Crystal record: TiCuZn (P4mm)

This crystal was derived from TiRhZn (P4mm) by replacing Rh by Cu.

Method
r2SCAN: meta-GGA DFT, gave the structure
HISS: hybrid DFT, relaxed for itself

Computing times, on virtual CPUs of a shared AMD EPYC server
Method | k-points | One run
r2SCAN | 14×14×4 | 1.9 min on 1 CPU
r2SCAN+rVV10 | 14×14×4 | 66 s on 1 CPU
HISS | 11×11×3 | 85 s on 4 CPUs
PBEsol+DMFT (w2dynamics) | 18×18×4 | not given
One run is the wall time to compute the 6-atom cell from scratch, at fixed geometry with those k-points, plus any analysis of its bands, orbitals and charges, which differs between methods. DMFT's k-points and times are for primitive cells, which can have fewer atoms, and one run covers its bands and all the iterations of its loop.

The plasma energy is the unscreened one, from the bands' slopes on the Fermi surface, which was sampled on a fine grid of its own, and not on the k-mesh. It is not the plasmon's energy, which is shifted by transitions between bands. Among metals that have been measured, Drude fits to optical data mostly come within 10% of such values for simple and noble metals. They are up to about 40% lower for transition metals and their compounds, and lower still for strongly correlated ones. The mean over directions is a root mean square. The resistivity is only the part that phonons cause in a perfect, ordered crystal, by the Boltzmann equation with harmonic phonons and no thermal expansion. In tests, half of 74 compounds measured 1.1 to 2 times r2SCAN's value, or 1.2 to 2.1 times PBEsol's, in part from their defects. A quarter measured more, carbides often several times as much, and a few about a third less than was computed. The mean over directions is the inverse of the mean conductivity, and is near a polycrystal's value. HISS tends to make a metal's bands too wide and its moments too large, so a GGA is often nearer to measurement. HISS is a doubly range-separated hybrid on PBE, with exact exchange only at middle range.

Structure
The crystal is tetragonal (P4mm). Its primitive cell in POSCAR format:
TiCuZn
1.0
2.7875 0 0
0 2.7875 0
0 0 10.778
Ti Zn Cu
2 2 2
Direct
0 0 0.002
0 0 0.3403
0 0 0.6869
0.5 0.5 0.5214
0.5 0.5 0.1717
0.5 0.5 0.8338

Properties
Method | Formation energy (eV/atom) | Volume per atom (Å³) | Resistivity from phonons at 300 K (mean over directions), in μΩ cm | Drude plasma energy (mean over directions), in eV
r2SCAN | −0.097 | 13.96 | 25.0 | 5.52
HISS | n/a | 14.24 | n/a | n/a

It has no band gap in r2SCAN, and the states at the Fermi level are mainly Ti d. It has none in HISS either. The hybrid HSE06 in a DFT program has no result, as it relaxes the crystal to another structure. Dynamical mean-field theory (PBEsol+DMFT in w2dynamics; U = 3.7 eV and J = 0.57 eV on Ti d) describes the paramagnet at 600 K. Such results depend on U and J. The paramagnet is a Fermi liquid. It has a mass enhancement of 1.3 and no large unscreened d moment.

Stability
At 0 K, r2SCAN finds no imaginary vibration in a supercell of 300 atoms.